Relaxed structures: Hf3Zr3C4N2

In Hf3Zr3C4N2, one N atom in 6 was replaced by B, O or S. All runs used one cell of 36 atoms, in which the atoms and the lattice relaxed.

Hf3Zr3C4N2 (P-3m1), relaxed in HSE06:
{"group": "P-3m1", "cell": {"a": 3.272, "c": 16.039}, "sites": [["C", "2d", "1/3", "2/3", 0.0868], ["C", "2d", "1/3", "2/3", 0.5852], ["Hf", "1b", 0, 0, 0.5], ["Hf", "2d", "1/3", "2/3", 0.3364], ["N", "2c", 0, 0, 0.2526], ["Zr", "1a", 0, 0, 0], ["Zr", "2d", "1/3", "2/3", 0.8342]]}

B substituting for N in Hf3Zr3C4N2 (P-3m1), 1 in 6, relaxed in r2SCAN:
{"group": "P31m", "cell": {"a": 5.702, "c": 16.12}, "sites": [["B", "1a", 0, 0, 0.7473], ["C", "3c", 0, 0.3324, 0.088], ["C", "3c", 0, 0.3338, 0.5821], ["C", "3c", 0, 0.6669, 0.9156], ["C", "3c", 0, 0.6677, 0.414], ["Hf", "1a", 0, 0, 0.5005], ["Hf", "2b", "1/3", "2/3", 0.5003], ["Hf", "3c", 0, 0.3332, 0.3366], ["Hf", "3c", 0, 0.6622, 0.6639], ["N", "1a", 0, 0, 0.2536], ["N", "2b", "1/3", "2/3", 0.2537], ["N", "2b", "1/3", "2/3", 0.7458], ["Zr", "1a", 0, 0, 0.9999], ["Zr", "2b", "1/3", "2/3", 0.9998], ["Zr", "3c", 0, 0.337, 0.8332], ["Zr", "3c", 0, 0.6669, 0.1664]]}

B substituting for N in Hf3Zr3C4N2 (P-3m1), 1 in 6, relaxed in PBEsol:
{"group": "P31m", "cell": {"a": 5.66, "c": 15.994}, "sites": [["B", "1a", 0, 0, 0.7476], ["C", "3c", 0, 0.3324, 0.0874], ["C", "3c", 0, 0.3335, 0.5823], ["C", "3c", 0, 0.6671, 0.9157], ["C", "3c", 0, 0.6676, 0.4144], ["Hf", "1a", 0, 0, 0.5002], ["Hf", "2b", "1/3", "2/3", 0.4999], ["Hf", "3c", 0, 0.3331, 0.3361], ["Hf", "3c", 0, 0.6608, 0.6639], ["N", "1a", 0, 0, 0.2531], ["N", "2b", "1/3", "2/3", 0.2532], ["N", "2b", "1/3", "2/3", 0.7463], ["Zr", "1a", 0, 0, 0.0001], ["Zr", "2b", "1/3", "2/3", 0.0002], ["Zr", "3c", 0, 0.3387, 0.8333], ["Zr", "3c", 0, 0.6669, 0.1669]]}

B substituting for N in Hf3Zr3C4N2 (P-3m1), 1 in 6, relaxed in HSE06:
{"group": "P31m", "cell": {"a": 5.69, "c": 16.078}, "sites": [["B", "1a", 0, 0, 0.7483], ["C", "3c", 0, 0.3323, 0.0878], ["C", "3c", 0, 0.3338, 0.5823], ["C", "3c", 0, 0.6669, 0.916], ["C", "3c", 0, 0.6677, 0.4137], ["Hf", "1a", 0, 0, 0.5004], ["Hf", "2b", "1/3", "2/3", 0.5004], ["Hf", "3c", 0, 0.3332, 0.336], ["Hf", "3c", 0, 0.6623, 0.6645], ["N", "1a", 0, 0, 0.2526], ["N", "2b", "1/3", "2/3", 0.2527], ["N", "2b", "1/3", "2/3", 0.7468], ["Zr", "1a", 0, 0, 0.9999], ["Zr", "2b", "1/3", "2/3", 0.9998], ["Zr", "3c", 0, 0.337, 0.8337], ["Zr", "3c", 0, 0.6669, 0.1659]]}

O substituting for N in Hf3Zr3C4N2 (P-3m1), 1 in 6, relaxed in r2SCAN:
{"group": "P31m", "cell": {"a": 5.686, "c": 16.08}, "sites": [["C", "3c", 0, 0.3328, 0.5855], ["C", "3c", 0, 0.3338, 0.0874], ["C", "3c", 0, 0.6663, 0.4149], ["C", "3c", 0, 0.6664, 0.9125], ["Hf", "1a", 0, 0, 0.5005], ["Hf", "2b", "1/3", "2/3", 0.4991], ["Hf", "3c", 0, 0.3332, 0.3372], ["Hf", "3c", 0, 0.6573, 0.6611], ["N", "1a", 0, 0, 0.2535], ["N", "2b", "1/3", "2/3", 0.2535], ["N", "2b", "1/3", "2/3", 0.7462], ["O", "1a", 0, 0, 0.7461], ["Zr", "1a", 0, 0, 0.9995], ["Zr", "2b", "1/3", "2/3", 0.0008], ["Zr", "3c", 0, 0.3424, 0.8356], ["Zr", "3c", 0, 0.6667, 0.1662]]}

O substituting for N in Hf3Zr3C4N2 (P-3m1), 1 in 6, relaxed in PBEsol:
{"group": "P31m", "cell": {"a": 5.647, "c": 15.948}, "sites": [["C", "3c", 0, 0.3328, 0.5852], ["C", "3c", 0, 0.3338, 0.0869], ["C", "3c", 0, 0.6663, 0.4151], ["C", "3c", 0, 0.6665, 0.913], ["Hf", "1a", 0, 0, 0.5005], ["Hf", "2b", "1/3", "2/3", 0.4992], ["Hf", "3c", 0, 0.3332, 0.3366], ["Hf", "3c", 0, 0.6578, 0.6619], ["N", "1a", 0, 0, 0.2531], ["N", "2b", "1/3", "2/3", 0.2531], ["N", "2b", "1/3", "2/3", 0.7467], ["O", "1a", 0, 0, 0.7465], ["Zr", "1a", 0, 0, 0.9996], ["Zr", "2b", "1/3", "2/3", 0.0007], ["Zr", "3c", 0, 0.3419, 0.835], ["Zr", "3c", 0, 0.6667, 0.1666]]}

O substituting for N in Hf3Zr3C4N2 (P-3m1), 1 in 6, relaxed in HSE06:
{"group": "P31m", "cell": {"a": 5.673, "c": 16.035}, "sites": [["C", "3c", 0, 0.3328, 0.5858], ["C", "3c", 0, 0.3338, 0.0871], ["C", "3c", 0, 0.6663, 0.4146], ["C", "3c", 0, 0.6665, 0.9128], ["Hf", "1a", 0, 0, 0.5005], ["Hf", "2b", "1/3", "2/3", 0.4992], ["Hf", "3c", 0, 0.3332, 0.3367], ["Hf", "3c", 0, 0.6577, 0.6617], ["N", "1a", 0, 0, 0.2525], ["N", "2b", "1/3", "2/3", 0.2526], ["N", "2b", "1/3", "2/3", 0.7473], ["O", "1a", 0, 0, 0.7469], ["Zr", "1a", 0, 0, 0.9995], ["Zr", "2b", "1/3", "2/3", 0.0008], ["Zr", "3c", 0, 0.3427, 0.8362], ["Zr", "3c", 0, 0.6667, 0.1656]]}

S substituting for N in Hf3Zr3C4N2 (P-3m1), 1 in 6, relaxed in r2SCAN:
{"group": "P31m", "cell": {"a": 5.728, "c": 16.234}, "sites": [["C", "3c", 0, 0.3291, 0.5809], ["C", "3c", 0, 0.3345, 0.0896], ["C", "3c", 0, 0.6658, 0.4126], ["C", "3c", 0, 0.6705, 0.9171], ["Hf", "1a", 0, 0, 0.4979], ["Hf", "2b", "1/3", "2/3", 0.4957], ["Hf", "3c", 0, 0.333, 0.336], ["Hf", "3c", 0, 0.6439, 0.6564], ["N", "1a", 0, 0, 0.2535], ["N", "2b", "1/3", "2/3", 0.2535], ["N", "2b", "1/3", "2/3", 0.7454], ["S", "1a", 0, 0, 0.7471], ["Zr", "1a", 0, 0, 0.0022], ["Zr", "2b", "1/3", "2/3", 0.0041], ["Zr", "3c", 0, 0.3548, 0.8406], ["Zr", "3c", 0, 0.6668, 0.1672]]}

S substituting for N in Hf3Zr3C4N2 (P-3m1), 1 in 6, relaxed in PBEsol:
{"group": "P31m", "cell": {"a": 5.686, "c": 16.098}, "sites": [["C", "3c", 0, 0.3288, 0.5808], ["C", "3c", 0, 0.3343, 0.0891], ["C", "3c", 0, 0.6659, 0.4129], ["C", "3c", 0, 0.6709, 0.9175], ["Hf", "1a", 0, 0, 0.4976], ["Hf", "2b", "1/3", "2/3", 0.4959], ["Hf", "3c", 0, 0.3331, 0.3355], ["Hf", "3c", 0, 0.6447, 0.657], ["N", "1a", 0, 0, 0.2531], ["N", "2b", "1/3", "2/3", 0.253], ["N", "2b", "1/3", "2/3", 0.746], ["S", "1a", 0, 0, 0.7475], ["Zr", "1a", 0, 0, 0.0025], ["Zr", "2b", "1/3", "2/3", 0.004], ["Zr", "3c", 0, 0.3543, 0.8401], ["Zr", "3c", 0, 0.6667, 0.1676]]}

S substituting for N in Hf3Zr3C4N2 (P-3m1), 1 in 6, relaxed in HSE06:
{"group": "P31m", "cell": {"a": 5.714, "c": 16.185}, "sites": [["C", "3c", 0, 0.3292, 0.5813], ["C", "3c", 0, 0.3345, 0.0893], ["C", "3c", 0, 0.6659, 0.4124], ["C", "3c", 0, 0.6705, 0.9173], ["Hf", "1a", 0, 0, 0.4979], ["Hf", "2b", "1/3", "2/3", 0.4959], ["Hf", "3c", 0, 0.3331, 0.3355], ["Hf", "3c", 0, 0.6444, 0.6569], ["N", "1a", 0, 0, 0.2525], ["N", "2b", "1/3", "2/3", 0.2525], ["N", "2b", "1/3", "2/3", 0.7465], ["S", "1a", 0, 0, 0.7481], ["Zr", "1a", 0, 0, 0.0022], ["Zr", "2b", "1/3", "2/3", 0.004], ["Zr", "3c", 0, 0.355, 0.8411], ["Zr", "3c", 0, 0.6668, 0.1666]]}
